Relaxed structures: BaSrCaMgSi2O8

A uniaxial stress strained BaSrCaMgSi2O8 along [0001]. Positive strain is tensile. The atoms and the rest of the lattice relaxed, so that the only stress is the imposed one.

BaSrCaMgSi2O8 (P3m1), -3% uniaxial strain along [0001], relaxed in PBE (VASP):
{"group": "P3m1", "cell": {"a": 5.565, "c": 6.769}, "sites": [["Ba", "1b", "1/3", "2/3", 0.4991], ["Ca", "1a", 0, 0, 0.1576], ["Mg", "1b", "1/3", "2/3", 0.0005], ["O", "1a", 0, 0, 0.4846], ["O", "1c", "2/3", "1/3", 0.5101], ["O", "3d", 0.1568, 0.3136, 0.8236], ["O", "3d", 0.5089, 0.0178, 0.1773], ["Si", "1a", 0, 0, 0.7239], ["Si", "1c", "2/3", "1/3", 0.2743], ["Sr", "1c", "2/3", "1/3", 0.8472]]}

BaSrCaMgSi2O8 (P3m1), -1.5% uniaxial strain along [0001], relaxed in PBE (VASP):
{"group": "P3m1", "cell": {"a": 5.546, "c": 6.874}, "sites": [["Ba", "1b", "1/3", "2/3", 0.4991], ["Ca", "1a", 0, 0, 0.1622], ["Mg", "1b", "1/3", "2/3", 0.0002], ["O", "1a", 0, 0, 0.4885], ["O", "1c", "2/3", "1/3", 0.5066], ["O", "3d", 0.1575, 0.3149, 0.823], ["O", "3d", 0.5085, 0.017, 0.1772], ["Si", "1a", 0, 0, 0.7252], ["Si", "1c", "2/3", "1/3", 0.2733], ["Sr", "1c", "2/3", "1/3", 0.8444]]}

BaSrCaMgSi2O8 (P3m1), +1.5% uniaxial strain along [0001], relaxed in PBE (VASP):
{"group": "P3m1", "cell": {"a": 5.513, "c": 7.083}, "sites": [["Ba", "1b", "1/3", "2/3", 0.4993], ["Ca", "1a", 0, 0, 0.1727], ["Mg", "1b", "1/3", "2/3", 0.9997], ["O", "1a", 0, 0, 0.4964], ["O", "1c", "2/3", "1/3", 0.4991], ["O", "3d", 0.1588, 0.3176, 0.8214], ["O", "3d", 0.5076, 0.0151, 0.1772], ["Si", "1a", 0, 0, 0.7278], ["Si", "1c", "2/3", "1/3", 0.2709], ["Sr", "1c", "2/3", "1/3", 0.8386]]}

BaSrCaMgSi2O8 (P3m1), +3% uniaxial strain along [0001], relaxed in PBE (VASP):
{"group": "P3m1", "cell": {"a": 5.498, "c": 7.188}, "sites": [["Ba", "1b", "1/3", "2/3", 0.4995], ["Ca", "1a", 0, 0, 0.1787], ["Mg", "1b", "1/3", "2/3", 0.9994], ["O", "1a", 0, 0, 0.5003], ["O", "1c", "2/3", "1/3", 0.4951], ["O", "3d", 0.1595, 0.319, 0.8203], ["O", "3d", 0.5071, 0.0141, 0.1773], ["Si", "1a", 0, 0, 0.729], ["Si", "1c", "2/3", "1/3", 0.2695], ["Sr", "1c", "2/3", "1/3", 0.8355]]}

BaSrCaMgSi2O8 (P3m1), +3% uniaxial strain along [0001], other dimensions held, relaxed in PBE (VASP):
{"group": "P3m1", "cell": {"a": 5.529, "c": 7.188}, "sites": [["Ba", "1b", "1/3", "2/3", 0.4995], ["Ca", "1a", 0, 0, 0.1795], ["Mg", "1b", "1/3", "2/3", 0.9994], ["O", "1a", 0, 0, 0.5006], ["O", "1c", "2/3", "1/3", 0.4948], ["O", "3d", 0.1591, 0.3181, 0.8204], ["O", "3d", 0.5075, 0.0151, 0.1772], ["Si", "1a", 0, 0, 0.7295], ["Si", "1c", "2/3", "1/3", 0.2691], ["Sr", "1c", "2/3", "1/3", 0.8349]]}
